Computed properties of KBiHf2O6 (I-42m)

This crystal was modelled from NaLaHf2O6 (I-42m; itself made from SrTiO3 by substitution) by replacing La by Bi, then replacing Na by K.

How was it computed?
PBEsol: plane-wave DFT (VASP), gave the structure
MACE-MPA-0: machine-learned potential, relaxed for itself
r2SCAN: meta-GGA DFT (VASP), at the PBEsol geometry

Computing times, on virtual CPUs of a shared server
Method | k-points | One run
PBEsol (VASP) | 6×6×6 | 3.5 min on 1 CPU
r2SCAN (VASP) | 6×6×6 | 2.6 min on 4 CPUs
MACE-MPA-0 | n/a | under 1 s on 1 CPU
One run is the wall time to compute the 10-atom cell from scratch, at fixed geometry with those k-points, plus any analysis of its bands, orbitals and charges, which differs between methods.

A machine-learned potential finds that this structure, once disturbed, distorts and gains at least 36 meV per atom. Spin-orbit coupling is left out of the properties listed below, though the crystal holds Bi.

Where are the atoms?
The crystal is tetragonal (I-42m). Its primitive cell in fractional coordinates:
a, b, c = 5.764, 5.764, 5.764 Å; α, β, γ = 121.18°, 121.18°, 87.96°
O 0.5352 0.5352 0.6223
O 0.0872 0.4648 0
O 0.4648 0.0872 0
O 0.9128 0.9128 0.3777
O 0.5 0 0.5
O 0 0.5 0.5
K 0 0 0
Bi 0.5 0.5 0
Hf 0.75 0.25 0.5
Hf 0.25 0.75 0.5

Bi has 8 O at 2.40 to 2.83 Å.

What does the calculation predict?
Property | Method and value
Band gap (eV) | PBEsol gives 2.35, r2SCAN gives 2.81
Formation energy (eV/atom) | PBEsol gives −2.756, MACE-MPA-0 gives −2.808
Volume per atom (Å³) | PBEsol gives 13.29, MACE-MPA-0 gives 13.78
Harmonic-mean electron mass (m_e) | PBEsol gives 0.448
Harmonic-mean hole mass (m_e) | PBEsol gives 1.50

In PBEsol the gap is indirect; the valence edge is mainly O p; the conduction edge is mainly Bi p.

What is known of its stability?
At 0 K, MACE-MPA-0 finds it unstable, with imaginary vibration at the zone centre (down to 123i cm⁻¹).